Relaxed structures: WMoS4

Biaxial strain was applied to WMoS4 in the (0001) plane. Positive strain is tensile. The atoms and the rest of the lattice relaxed, so that the only stress is the imposed one.

WMoS4 (P-3m1), +1.5% biaxial strain in the (0001) plane, relaxed in PBE+D3(BJ) (GPAW):
{"group": "P-3m1", "cell": {"a": 3.198, "c": 24.072}, "sites": [["Mo", "2d", "1/3", "2/3", 0.1246], ["S", "2d", "1/3", "2/3", 0.3099], ["S", "2d", "1/3", "2/3", 0.4395], ["S", "2d", "1/3", "2/3", 0.811], ["S", "2d", "1/3", "2/3", 0.9397], ["W", "2d", "1/3", "2/3", 0.6253]]}

WMoS4 (P-3m1), +1.5% biaxial strain in the (0001) plane, other dimensions held, relaxed in PBE+D3(BJ) (GPAW):
{"group": "P-3m1", "cell": {"a": 3.198, "c": 24.191}, "sites": [["Mo", "2d", "1/3", "2/3", 0.1247], ["S", "2d", "1/3", "2/3", 0.3101], ["S", "2d", "1/3", "2/3", 0.4392], ["S", "2d", "1/3", "2/3", 0.8113], ["S", "2d", "1/3", "2/3", 0.9394], ["W", "2d", "1/3", "2/3", 0.6253]]}
